Relaxed structures: Cu2ZnZrSe4

In Cu2ZnZrSe4, a fraction x of the Cu atoms was replaced by Ag. Every composition used one cell of 16 atoms with 4 of these sites, and the atoms and the lattice relaxed.

Cu2ZnZrSe4 (I-42m), relaxed in PBEsol (VASP):
{"group": "I-42m", "cell": {"a": 5.702, "c": 11.102}, "sites": [["Cu", "4d", 0, 0.5, 0.25], ["Se", "8i", 0.2422, 0.2422, 0.8669], ["Zn", "2a", 0, 0, 0], ["Zr", "2b", 0, 0, 0.5]]}

Cu2ZnZrSe4 (started in I-42m), relaxed in AM05 (Quantum ESPRESSO):
{"group": "Fmm2", "cell": {"a": 8.06, "b": 8.062, "c": 11.104}, "sites": [["Cu", "8b", 0.25, 0.25, 0.25], ["Se", "8c", 0, 0.2423, 0.1331], ["Se", "8d", 0.2423, 0, 0.8669], ["Zn", "4a", 0, 0, 0], ["Zr", "4a", 0, 0, 0.5]]}

Cu2ZnZrSe4 (started in I-42m), relaxed in SG4 (VASP):
{"group": "Fmm2", "cell": {"a": 8.062, "b": 8.063, "c": 11.065}, "sites": [["Cu", "8b", 0.25, 0.25, 0.25], ["Se", "8c", 0, 0.242, 0.1332], ["Se", "8d", 0.2421, 0, 0.8668], ["Zn", "4a", 0, 0, 0], ["Zr", "4a", 0, 0, 0.5]]}

CuAgZnZrSe4 (C2), relaxed in PBEsol (VASP):
{"group": "C2", "cell": {"a": 8.234, "b": 11.29, "c": 5.821, "beta": 134.97}, "sites": [["Ag", "2b", 0, 0.7497, 0.5], ["Cu", "2b", 0, 0.2502, 0.5], ["Se", "4c", 0.2274, 0.1256, 0.9687], ["Se", "4c", 0.2416, 0.3744, 0.5138], ["Zn", "2a", 0, 0, 0], ["Zr", "2a", 0, 0.5, 0]]}

CuAgZnZrSe4 (C2), relaxed in AM05 (Quantum ESPRESSO):
{"group": "C2", "cell": {"a": 8.239, "b": 11.315, "c": 5.824, "beta": 134.97}, "sites": [["Ag", "2b", 0, 0.2503, 0.5], ["Cu", "2b", 0, 0.7498, 0.5], ["Se", "4c", 0.2273, 0.8746, 0.4865], ["Se", "4c", 0.2411, 0.6254, 0.9688], ["Zn", "2a", 0, 0, 0], ["Zr", "2a", 0, 0.4999, 0]]}

CuAgZnZrSe4 (C2), relaxed in SG4 (VASP):
{"group": "C2", "cell": {"a": 8.235, "b": 11.257, "c": 5.82, "beta": 134.95}, "sites": [["Ag", "2b", 0, 0.7495, 0.5], ["Cu", "2b", 0, 0.2503, 0.5], ["Se", "4c", 0.2271, 0.1256, 0.9683], ["Se", "4c", 0.2416, 0.3745, 0.514], ["Zn", "2a", 0, 0.9999, 0], ["Zr", "2a", 0, 0.5001, 0]]}

Ag2ZnZrSe4 (Fmm2), relaxed in PBEsol (VASP):
{"group": "Fmm2", "cell": {"a": 8.305, "b": 8.306, "c": 11.833}, "sites": [["Ag", "8b", 0.25, 0.25, 0.25], ["Se", "8c", 0, 0.2437, 0.1181], ["Se", "8d", 0.2436, 0, 0.8819], ["Zn", "4a", 0, 0, 0], ["Zr", "4a", 0, 0, 0.5]]}

Ag2ZnZrSe4 (Fmm2), relaxed in AM05 (Quantum ESPRESSO):
{"group": "Fmm2", "cell": {"a": 8.317, "b": 8.319, "c": 11.884}, "sites": [["Ag", "8b", 0.25, 0.25, 0.25], ["Se", "8c", 0, 0.244, 0.1177], ["Se", "8d", 0.244, 0, 0.8823], ["Zn", "4a", 0, 0, 0], ["Zr", "4a", 0, 0, 0.5]]}

Ag2ZnZrSe4 (started in Fmm2), relaxed in SG4 (VASP):
{"group": "I-42m", "cell": {"a": 5.866, "c": 11.847}, "sites": [["Ag", "4d", 0, 0.5, 0.25], ["Se", "8i", 0.2436, 0.2436, 0.382], ["Zn", "2b", 0, 0, 0.5], ["Zr", "2a", 0, 0, 0]]}
